Relaxed structures: RuSbP

One point defect at a time was put into RuSbP: Ru vacancy; Sb vacancy. The perfect cell has 24 atoms. Its lattice was held, and the atoms relaxed.

RuSbP (Pmn21), relaxed in BEEF-vdW (VASP):
{"group": "Pmn2_1", "cell": {"a": 3.083, "b": 5.606, "c": 6.355}, "sites": [["P", "2a", 0, 0.9367, 0.3517], ["Ru", "2a", 0, 0.7875, 0.9999], ["Sb", "2a", 0, 0.5882, 0.6211]]}

RuSbP (Pmn21), relaxed in r2SCAN+rVV10 (our DFT code):
{"group": "Pmn2_1", "cell": {"a": 3.054, "b": 5.55, "c": 6.289}, "sites": [["P", "2a", 0, 0.9366, 0.3525], ["Ru", "2a", 0, 0.7858, 0.9994], ["Sb", "2a", 0, 0.587, 0.6209]]}

A neutral Ru vacancy in RuSbP (Pmn21), 24-atom cell, relaxed in r2SCAN (our DFT code):
23
Lattice="-6.1309 5.5622 0 6.1309 5.5622 0 0 -5.5622 -6.3062" pbc="T T T"
Ru -2.987 1.198 -6.287
Ru 2.987 1.198 -6.287
P -1.522 -0.374 -5.397
P 1.522 -0.374 -5.397
P -4.632 -0.297 -5.351
P 4.632 -0.297 -5.351
Sb 0 2.345 -3.983
Sb 0 -3.252 -3.914
Sb -3.055 2.29 -3.905
Sb 3.055 2.29 -3.905
Ru -1.53 -1.179 -3.152
Ru 1.53 -1.179 -3.152
Ru -1.503 4.381 -3.148
Ru 1.503 4.381 -3.148
P 0 0.377 -2.375
P -3.042 5.912 -2.189
P 0 5.892 -2.203
P 3.042 5.912 -2.189
Sb -1.453 3.159 -0.721
Sb 1.453 3.159 -0.721
Sb -1.528 8.851 -0.749
Sb 1.528 8.851 -0.749
Ru 0 6.755 -0.025

A neutral Ru vacancy in RuSbP (Pmn21), 24-atom cell, relaxed in PBEsol (our DFT code):
23
Lattice="-6.0586 5.5449 0 6.0586 5.5449 0 0 -5.5449 -6.2621" pbc="T T T"
Ru -2.953 1.189 -6.25
Ru 2.953 1.189 -6.25
P -1.505 -0.374 -5.344
P 1.505 -0.374 -5.344
P -4.603 -0.279 -5.309
P 4.603 -0.279 -5.309
Sb 0 2.331 -3.959
Sb 0 -3.252 -3.91
Sb -3.02 2.28 -3.88
Sb 3.02 2.28 -3.88
Ru -1.513 -1.173 -3.136
Ru 1.513 -1.173 -3.136
Ru -1.486 4.37 -3.134
Ru 1.486 4.37 -3.134
P 0 0.38 -2.324
P -3.006 5.888 -2.161
P 0 5.871 -2.174
P 3.006 5.888 -2.161
Sb -1.442 3.148 -0.728
Sb 1.442 3.148 -0.728
Sb -1.513 8.827 -0.747
Sb 1.513 8.827 -0.747
Ru 0 6.727 -0.033

A neutral Ru vacancy in RuSbP (Pmn21), 24-atom cell, relaxed in BEEF-vdW (VASP):
23
Lattice="-6.1666 5.6062 0 6.1666 5.6062 0 0 -5.6062 -6.3546" pbc="T T T"
Ru -2.998 1.197 -6.339
Ru 2.998 1.197 -6.339
P -1.526 -0.38 -5.431
P 1.526 -0.38 -5.431
P -4.643 -0.299 -5.386
P 4.643 -0.299 -5.386
Sb 0 -3.288 -3.962
Sb 0 2.35 -4.014
Sb -3.071 2.301 -3.935
Sb 3.071 2.301 -3.935
Ru -1.538 -1.18 -3.181
Ru 1.538 -1.18 -3.181
Ru -1.514 4.426 -3.18
Ru 1.514 4.426 -3.18
P 0 0.385 -2.363
P 0 5.942 -2.216
P -3.06 5.958 -2.201
P 3.06 5.958 -2.201
Sb -1.538 8.928 -0.757
Sb 1.538 8.928 -0.757
Sb -1.468 3.19 -0.731
Sb 1.468 3.19 -0.731
Ru 0 6.8 -0.033

A neutral Ru vacancy in RuSbP (Pmn21), 24-atom cell, relaxed in r2SCAN+rVV10 (our DFT code):
23
Lattice="-6.1071 5.5496 0 6.1071 5.5496 0 0 -5.5496 -6.2891" pbc="T T T"
Ru -2.978 1.197 -6.271
Ru 2.978 1.197 -6.271
P -1.519 -0.376 -5.381
P 1.519 -0.376 -5.381
P -4.634 -0.293 -5.339
P 4.634 -0.293 -5.339
Sb 0 2.337 -3.971
Sb 0 -3.245 -3.909
Sb -3.043 2.285 -3.896
Sb 3.043 2.285 -3.896
Ru -1.524 -1.177 -3.143
Ru 1.524 -1.177 -3.143
Ru -1.497 4.368 -3.139
Ru 1.497 4.368 -3.139
P 0 0.38 -2.358
P -3.029 5.901 -2.182
P 0 5.88 -2.196
P 3.029 5.901 -2.182
Sb -1.447 3.15 -0.721
Sb 1.447 3.15 -0.721
Sb -1.522 8.83 -0.747
Sb 1.522 8.83 -0.747
Ru 0 6.739 -0.025

A neutral Sb vacancy in RuSbP (Pmn21), 24-atom cell, relaxed in r2SCAN (our DFT code):
23
Lattice="-6.1309 5.5622 0 6.1309 5.5622 0 0 -5.5622 -6.3062" pbc="T T T"
P -4.587 -0.394 -5.411
P 4.587 -0.394 -5.411
P -1.551 -0.323 -5.35
P 1.551 -0.323 -5.35
Sb -3.247 2.339 -3.915
Sb 0 2.307 -3.906
Sb 3.247 2.339 -3.915
Ru -1.633 -1.061 -3.127
Ru 1.633 -1.061 -3.127
Ru -1.493 4.4 -3.149
Ru 1.493 4.4 -3.149
P 0 0.321 -2.223
P -3.028 5.951 -2.229
P 3.028 5.951 -2.229
P 0 5.669 -2.043
Sb -1.546 8.812 -0.821
Sb 1.546 8.812 -0.821
Sb -1.526 3.242 -0.739
Sb 1.526 3.242 -0.739
Ru 0 1.106 -0.06
Ru -3.078 6.749 -0.007
Ru 0 6.745 -0.042
Ru 3.078 6.749 -0.007

A neutral Sb vacancy in RuSbP (Pmn21), 24-atom cell, relaxed in PBEsol (our DFT code):
23
Lattice="-6.0586 5.5449 0 6.0586 5.5449 0 0 -5.5449 -6.2621" pbc="T T T"
P -4.531 -0.393 -5.361
P 4.531 -0.393 -5.361
P -1.531 -0.319 -5.301
P 1.531 -0.319 -5.301
Sb -3.226 2.328 -3.897
Sb 0 2.295 -3.88
Sb 3.226 2.328 -3.897
Ru -1.599 -1.06 -3.114
Ru 1.599 -1.06 -3.114
Ru -1.485 4.384 -3.139
Ru 1.485 4.384 -3.139
P 0 0.323 -2.181
P -2.997 5.931 -2.203
P 2.997 5.931 -2.203
P 0 5.656 -2.026
Sb -1.526 8.786 -0.822
Sb 1.526 8.786 -0.822
Sb -1.508 3.236 -0.743
Sb 1.508 3.236 -0.743
Ru 0 1.108 -0.049
Ru -3.04 6.725 -0.013
Ru 0 6.724 -0.045
Ru 3.04 6.725 -0.013

A neutral Sb vacancy in RuSbP (Pmn21), 24-atom cell, relaxed in BEEF-vdW (VASP):
23
Lattice="-6.1666 5.6062 0 6.1666 5.6062 0 0 -5.6062 -6.3546" pbc="T T T"
P -4.612 -0.401 -5.448
P 4.612 -0.401 -5.448
P -1.56 -0.327 -5.387
P 1.56 -0.327 -5.387
Sb 0 2.319 -3.935
Sb -3.278 2.351 -3.948
Sb 3.278 2.351 -3.948
Ru -1.636 -1.066 -3.155
Ru 1.636 -1.066 -3.155
Ru -1.506 4.441 -3.178
Ru 1.506 4.441 -3.178
P 0 0.328 -2.228
P -3.047 5.998 -2.24
P 3.047 5.998 -2.24
P 0 5.723 -2.061
Sb -1.534 3.275 -0.751
Sb 1.534 3.275 -0.751
Sb -1.555 8.887 -0.828
Sb 1.555 8.887 -0.828
Ru 0 1.111 -0.054
Ru -3.094 6.793 -0.01
Ru 0 6.791 -0.045
Ru 3.094 6.793 -0.01

A neutral Sb vacancy in RuSbP (Pmn21), 24-atom cell, relaxed in r2SCAN+rVV10 (our DFT code):
23
Lattice="-6.1071 5.5496 0 6.1071 5.5496 0 0 -5.5496 -6.2891" pbc="T T T"
P -4.568 -0.396 -5.394
P 4.568 -0.396 -5.394
P -1.543 -0.326 -5.335
P 1.543 -0.326 -5.335
Sb -3.243 2.331 -3.905
Sb 0 2.301 -3.896
Sb 3.243 2.331 -3.905
Ru -1.62 -1.062 -3.12
Ru 1.62 -1.062 -3.12
Ru -1.49 4.387 -3.143
Ru 1.49 4.387 -3.143
P 0 0.327 -2.21
P -3.02 5.938 -2.221
P 3.02 5.938 -2.221
P 0 5.665 -2.044
Sb -1.539 8.792 -0.821
Sb 1.539 8.792 -0.821
Sb -1.52 3.236 -0.739
Sb 1.52 3.236 -0.739
Ru 0 1.11 -0.05
Ru -3.065 6.734 -0.006
Ru 0 6.733 -0.043
Ru 3.065 6.734 -0.006
